Orthorhombic AgV3F10 from first principles

The starting structure is that of NaTi3F10 (Fdd2), with Ti replaced by V, and Na replaced by Ag.

VASP relaxed the atoms and the lattice in PBE+U, with PBE PAW potentials (F, V_pv, Ag), a 520 eV cutoff, Gaussian smearing of 0.05 eV, U = 3.25 eV on V d and 4×4×4 k-points along the computed cell's own vectors. r2SCAN was run once at that geometry, with no U, from the same starting spins. The spins are collinear and spin–orbit coupling is left out, so no moment has an orbital part. An atom's moment is the part within a sphere round it, so the atoms' moments needn't add up to the cell's. In a test, such moments on V to Ni lay typically 0.2 to 0.4 μB from measured ordered moments. In a test, a search of spin orders like the one below ended with antiparallel spins for three in four known antiferromagnets, and with parallel ones for seven in eight ferromagnets.

Computing times, on virtual CPUs of a shared Intel Xeon server
Method | k-points | Work | Runs | Total CPU time
PBE+U (VASP) | 4×4×4 | 1 cell of 28 atoms, relaxed | 6 | 18 h
r2SCAN (VASP) | 4×4×4 | 1 cell of 28 atoms, fixed geometry | 1 | 29 h
A total includes any relaxation, mostly from another method's geometry, and further runs for band edges, spin states, other properties or references, whose cells and meshes can differ.

The relaxed crystal lies within 0.1 Å of the higher symmetry Fddd. In a test of crystals so near a higher symmetry, about one in twenty had stopped over 1 meV per atom short of its minimum. The PBE+U formation energy is against the pure elements, each relaxed by the same method but with no U on V. It includes the fitted corrections of Wang et al. (2021) that the Materials Project uses: −0.462 eV for each F and −1.700 eV for each V. In a test on known compounds, such values lay typically 0.05 eV per atom from measured enthalpies, and over 0.18 in one case of ten. It doesn't show whether the crystal is stable against other compounds.

Property | Method and value
Net spin moment of the 28-atom cell | PBE+U gives 12.00 μB, r2SCAN gives 12.00 μB
Formation energy | PBE+U gives −2.936 eV/atom
Volume | PBE+U gives 14.77 Å³ per atom

In PBE+U the state given has parallel spins, and a gap at the computed k-points. Its spins started with sizes of 3 μB on V. The crystal was first relaxed from a start with parallel spins, and two other patterns of signs were then tried at that geometry. The first state is the one given. The nearest other had antiparallel spins that don't cancel, with a net moment of 4.00 μB for this cell, and lay 6 meV per atom of V above it. So small a difference leaves the true order open. The relaxation kept the symmetry of the atoms and their starting spins. Any distortions of under 0.02 Å were then averaged out.

The crystal is orthorhombic, Fdd2 (No. 43), with a = 13.238 Å, b = 16.108 Å, c = 7.757 Å. These and the sites are of the conventional cell, and the computed one has 28 atoms.

Element | Site | Position | Spin moment in PBE+U (μB) | Spin moment in r2SCAN (μB)
F | 16b | 0.0011, 0.1371, 0.0117 | −0.01 | 0.00
F | 16b | 0.2059, 0.0022, 0.0073 | 0.02 | 0.02
F | 16b | 0.1048, 0.0052, 0.6900 | 0.00 | 0.01
F | 16b | 0.0002, 0.1220, 0.5047 | 0.00 | −0.01
F | 16b | 0.1449, 0.2449, 0.5728 | 0.00 | 0.01
V | 8a | 0, 0, 0.5061 | 1.90 | 1.92
V | 16b | 0.0002, 0.2529, 0.0072 | 1.91 | 1.86
Ag | 8a | 0, 0, 0.0056 | −0.01 | −0.01